Relaxed structures: Cd3Zn3S2Te4

Superlattices of Cd3Zn3S2Te4 and Cd3Zn3Se2Te4 were built with (010) interfaces. Each has n planes of S and then n of Se, and n was varied. Indices refer to the conventional cell of the ordered crystal (Pm). Each stands free: its atoms and lattice relaxed, so the two kinds of layer share one in-plane lattice. The two pure crystals are given unstrained, in the same structure.

Cd3Zn3SeSTe4 (Pm), 1 + 1 superlattice, relaxed in PBEsol (VASP):
{"group": "Pm", "cell": {"a": 7.495, "b": 4.292, "c": 10.562, "beta": 90.06}, "sites": [["Cd", "1a", 0.3205, 0, 0.3629], ["Cd", "1a", 0.6616, 0, 0.6427], ["Cd", "1b", 0.4957, 0.5, 0.0078], ["S", "1a", 0.3153, 0, 0.6018], ["Se", "1b", 0.8553, 0.5, 0.5701], ["Te", "1a", 0.678, 0, 0.907], ["Te", "1a", 0.9912, 0, 0.2434], ["Te", "1b", 0.1554, 0.5, 0.9055], ["Te", "1b", 0.5114, 0.5, 0.2697], ["Zn", "1a", 0.001, 0, 0.9942], ["Zn", "1b", 0.1709, 0.5, 0.6556], ["Zn", "1b", 0.8438, 0.5, 0.3392]]}

Cd3Zn3SeSTe4 (P1), 2 + 2 superlattice, relaxed in PBEsol (VASP):
24
Lattice="-0.015 7.4816 0.0013 0.0014 0.0014 8.639 10.5272 0.0209 0.0017" pbc="T T T"
Cd 6.717 5.078 0.01
Se 4.519 1.108 2.139
Te 7.731 3.654 2.15
Zn 3.595 6.241 2.072
Zn 6.957 1.173 2.164
Cd 10.502 3.792 2.156
Te 0.952 6.355 2.151
Te 7.939 0.096 4.338
Te 0.981 2.404 4.333
Se 4.156 5.129 4.335
Cd 6.768 5.069 4.311
Zn 0.025 7.48 4.334
Cd 3.77 2.423 4.385
S 4.527 1.096 6.507
Zn 6.856 1.171 6.481
Te 7.681 3.643 6.491
Cd 10.452 3.796 6.488
Te 0.979 6.342 6.489
Zn 3.634 6.336 6.564
Te 7.924 0.092 8.626
Te 0.997 2.404 8.626
Cd 3.781 2.521 8.582
S 4.19 5.144 8.623
Zn 0.006 7.482 8.626

Cd3Zn3Se2Te4 (Pm), relaxed in PBEsol (VASP):
{"group": "Pm", "cell": {"a": 7.554, "b": 4.331, "c": 10.611, "beta": 90.23}, "sites": [["Cd", "1a", 0.3288, 0, 0.355], ["Cd", "1a", 0.6757, 0, 0.6454], ["Cd", "1b", 0.5044, 0.5, 0.9968], ["Se", "1a", 0.6838, 0, 0.3979], ["Se", "1b", 0.1463, 0.5, 0.4304], ["Te", "1a", 0.0099, 0, 0.7544], ["Te", "1a", 0.3206, 0, 0.0919], ["Te", "1b", 0.4861, 0.5, 0.7349], ["Te", "1b", 0.8484, 0.5, 0.0902], ["Zn", "1a", 0.0005, 0, 0.0022], ["Zn", "1b", 0.1564, 0.5, 0.6612], ["Zn", "1b", 0.839, 0.5, 0.3398]]}
